Relaxed structures: InGaTe2

Biaxial strain was applied to InGaTe2 in the (110) plane. Positive strain is tensile. The atoms and the rest of the lattice relaxed, so that the only stress is the imposed one.

InGaTe2 (I4/mcm), relaxed in vdW-DF3-opt1 (Quantum ESPRESSO):
{"group": "I4/mcm", "cell": {"a": 8.316, "c": 6.732}, "sites": [["Ga", "4b", 0, 0.5, 0.25], ["In", "4a", 0, 0, 0.25], ["Te", "8h", 0.1764, 0.3236, 0.5]]}

InGaTe2 (I4/mcm), relaxed in HISS (our DFT code):
{"group": "I4/mcm", "cell": {"a": 8.505, "c": 6.775}, "sites": [["Ga", "4b", 0, 0.5, 0.25], ["In", "4a", 0, 0, 0.25], ["Te", "8h", 0.1674, 0.3326, 0]]}

InGaTe2 (I4/mcm), relaxed in LDA (CP2K):
{"group": "I4/mcm", "cell": {"a": 8.229, "c": 6.649}, "sites": [["Ga", "4b", 0, 0.5, 0.25], ["In", "4a", 0, 0, 0.25], ["Te", "8h", 0.1764, 0.3236, 0.5]]}

InGaTe2 (I4/mcm), -2% biaxial strain in the (110) plane, relaxed in r2SCAN (our DFT code):
{"group": "Fmmm", "cell": {"a": 6.649, "b": 11.836, "c": 12.258}, "sites": [["Ga", "8g", 0.25, 0, 0.5], ["In", "8f", 0.25, 0.25, 0.25], ["Te", "8h", 0, 0.173, 0], ["Te", "8i", 0, 0, 0.3321]]}

InGaTe2 (I4/mcm), -2% biaxial strain in the (110) plane, relaxed in PBEsol (our DFT code):
{"group": "Fmmm", "cell": {"a": 6.544, "b": 11.453, "c": 11.862}, "sites": [["Ga", "8g", 0.2499, 0, 0.5], ["In", "8f", 0.25, 0.25, 0.25], ["Te", "8h", 0, 0.1811, 0], ["Te", "8i", 0, 0, 0.3244]]}

InGaTe2 (I4/mcm), -2% biaxial strain in the (110) plane, relaxed in HISS (our DFT code):
{"group": "Fmmm", "cell": {"a": 6.641, "b": 11.788, "c": 12.197}, "sites": [["Ga", "8g", 0.2499, 0, 0], ["In", "8f", 0.25, 0.25, 0.25], ["Te", "8h", 0, 0.1718, 0], ["Te", "8i", 0, 0, 0.3334]]}

InGaTe2 (I4/mcm), -2% biaxial strain in the (110) plane, relaxed in HSE06 (VASP):
{"group": "Fmmm", "cell": {"a": 6.654, "b": 11.784, "c": 12.194}, "sites": [["Ga", "8g", 0.2499, 0, 0.5], ["In", "8f", 0.25, 0.25, 0.25], ["Te", "8h", 0, 0.1738, 0.5], ["Te", "8i", 0, 0, 0.1685]]}

InGaTe2 (I4/mcm), -1% biaxial strain in the (110) plane, relaxed in r2SCAN (our DFT code):
{"group": "Fmmm", "cell": {"a": 6.717, "b": 11.956, "c": 12.169}, "sites": [["Ga", "8g", 0.2499, 0, 0], ["In", "8f", 0.25, 0.25, 0.25], ["Te", "8h", 0, 0.1709, 0], ["Te", "8i", 0, 0, 0.3318]]}

InGaTe2 (I4/mcm), -1% biaxial strain in the (110) plane, relaxed in PBEsol (our DFT code):
{"group": "Fmmm", "cell": {"a": 6.611, "b": 11.57, "c": 11.771}, "sites": [["Ga", "8g", 0.25, 0, 0.5], ["In", "8f", 0.25, 0.25, 0.25], ["Te", "8h", 0, 0.1789, 0], ["Te", "8i", 0, 0, 0.3238]]}

InGaTe2 (I4/mcm), -1% biaxial strain in the (110) plane, relaxed in HISS (our DFT code):
{"group": "Fmmm", "cell": {"a": 6.708, "b": 11.908, "c": 12.111}, "sites": [["Ga", "8g", 0.2499, 0, 0.5], ["In", "8f", 0.25, 0.25, 0.25], ["Te", "8h", 0, 0.1696, 0.5], ["Te", "8i", 0, 0, 0.167]]}

InGaTe2 (I4/mcm), -1% biaxial strain in the (110) plane, relaxed in HSE06 (VASP):
{"group": "Fmmm", "cell": {"a": 6.722, "b": 11.904, "c": 12.116}, "sites": [["Ga", "8g", 0.2499, 0, 0], ["In", "8f", 0.25, 0.25, 0.25], ["Te", "8h", 0, 0.1716, 0], ["Te", "8i", 0, 0, 0.3312]]}

InGaTe2 (I4/mcm), +1% biaxial strain in the (110) plane, relaxed in r2SCAN (our DFT code):
{"group": "Fmmm", "cell": {"a": 6.853, "b": 11.996, "c": 12.198}, "sites": [["Ga", "8g", 0.2499, 0, 0], ["In", "8f", 0.25, 0.25, 0.25], ["Te", "8h", 0, 0.1691, 0], ["Te", "8i", 0, 0, 0.3334]]}

InGaTe2 (I4/mcm), +1% biaxial strain in the (110) plane, relaxed in PBEsol (our DFT code):
{"group": "Fmmm", "cell": {"a": 6.744, "b": 11.608, "c": 11.804}, "sites": [["Ga", "8g", 0.25, 0, 0.5], ["In", "8f", 0.25, 0.25, 0.25], ["Te", "8h", 0, 0.1771, 0.5], ["Te", "8i", 0, 0, 0.1745]]}

InGaTe2 (I4/mcm), +1% biaxial strain in the (110) plane, relaxed in HISS (our DFT code):
{"group": "Fmmm", "cell": {"a": 6.844, "b": 11.947, "c": 12.149}, "sites": [["Ga", "8g", 0.2498, 0, 0], ["In", "8f", 0.25, 0.25, 0.25], ["Te", "8h", 0, 0.1677, 0], ["Te", "8i", 0, 0, 0.3349]]}

InGaTe2 (I4/mcm), +1% biaxial strain in the (110) plane, relaxed in HSE06 (VASP):
{"group": "Fmmm", "cell": {"a": 6.858, "b": 11.948, "c": 12.145}, "sites": [["Ga", "8g", 0.2499, 0, 0], ["In", "8f", 0.25, 0.25, 0.25], ["Te", "8h", 0, 0.1696, 0], ["Te", "8i", 0, 0, 0.333]]}

InGaTe2 (I4/mcm), +2% biaxial strain in the (110) plane, relaxed in r2SCAN (our DFT code):
{"group": "Fmmm", "cell": {"a": 6.921, "b": 11.92, "c": 12.319}, "sites": [["Ga", "8g", 0.2498, 0, 0], ["In", "8f", 0.25, 0.25, 0.25], ["Te", "8h", 0, 0.1694, 0], ["Te", "8i", 0, 0, 0.3355]]}

InGaTe2 (I4/mcm), +2% biaxial strain in the (110) plane, relaxed in PBEsol (our DFT code):
{"group": "Fmmm", "cell": {"a": 6.811, "b": 11.534, "c": 11.921}, "sites": [["Ga", "8g", 0.2499, 0, 0], ["In", "8f", 0.25, 0.25, 0.25], ["Te", "8h", 0, 0.1774, 0], ["Te", "8i", 0, 0, 0.3277]]}

InGaTe2 (I4/mcm), +2% biaxial strain in the (110) plane, relaxed in vdW-DF3-opt1 (Quantum ESPRESSO):
{"group": "Fmmm", "cell": {"a": 6.866, "b": 11.609, "c": 11.994}, "sites": [["Ga", "8g", 0.2499, 0, 0.5], ["In", "8f", 0.25, 0.25, 0.25], ["Te", "8h", 0, 0.177, 0.5], ["Te", "8i", 0, 0, 0.172]]}

InGaTe2 (I4/mcm), +2% biaxial strain in the (110) plane, relaxed in HISS (our DFT code):
{"group": "Fmmm", "cell": {"a": 6.912, "b": 11.873, "c": 12.269}, "sites": [["Ga", "8g", 0.2498, 0, 0.5], ["In", "8f", 0.25, 0.25, 0.25], ["Te", "8h", 0, 0.1679, 0.5], ["Te", "8i", 0, 0, 0.163]]}

InGaTe2 (I4/mcm), +2% biaxial strain in the (110) plane, relaxed in HSE06 (VASP):
{"group": "Fmmm", "cell": {"a": 6.926, "b": 11.879, "c": 12.265}, "sites": [["Ga", "8g", 0.2497, 0, 0.5], ["In", "8f", 0.25, 0.25, 0.25], ["Te", "8h", 0, 0.1698, 0.5], ["Te", "8i", 0, 0, 0.1648]]}

InGaTe2 (I4/mcm), +2% biaxial strain in the (110) plane, relaxed in LDA (CP2K):
{"group": "Fmmm", "cell": {"a": 6.782, "b": 11.482, "c": 11.871}, "sites": [["Ga", "8g", 0.25, 0, 0], ["In", "8f", 0.25, 0.25, 0.25], ["Te", "8h", 0, 0.177, 0.5], ["Te", "8i", 0, 0, 0.1721]]}

InGaTe2 (I4/mcm), +2% biaxial strain in the (110) plane, other dimensions held, relaxed in r2SCAN (our DFT code):
{"group": "Fmmm", "cell": {"a": 6.921, "b": 12.077, "c": 12.319}, "sites": [["Ga", "8g", 0.2499, 0, 0.5], ["In", "8f", 0.25, 0.25, 0.25], ["Te", "8h", 0, 0.1675, 0.5], ["Te", "8i", 0, 0, 0.1646]]}

InGaTe2 (I4/mcm), +2% biaxial strain in the (110) plane, other dimensions held, relaxed in PBEsol (our DFT code):
{"group": "Fmmm", "cell": {"a": 6.811, "b": 11.687, "c": 11.921}, "sites": [["Ga", "8g", 0.2499, 0, 0], ["In", "8f", 0.25, 0.25, 0.25], ["Te", "8h", 0, 0.1754, 0], ["Te", "8i", 0, 0, 0.3277]]}

InGaTe2 (I4/mcm), +2% biaxial strain in the (110) plane, other dimensions held, relaxed in HISS (our DFT code):
{"group": "Fmmm", "cell": {"a": 6.912, "b": 12.028, "c": 12.269}, "sites": [["Ga", "8g", 0.2499, 0, 0], ["In", "8f", 0.25, 0.25, 0.25], ["Te", "8h", 0, 0.166, 0], ["Te", "8i", 0, 0, 0.3369]]}

InGaTe2 (I4/mcm), +2% biaxial strain in the (110) plane, other dimensions held, relaxed in HSE06 (VASP):
{"group": "Fmmm", "cell": {"a": 6.926, "b": 12.024, "c": 12.265}, "sites": [["Ga", "8g", 0.2498, 0, 0], ["In", "8f", 0.25, 0.25, 0.25], ["Te", "8h", 0, 0.1679, 0], ["Te", "8i", 0, 0, 0.3351]]}
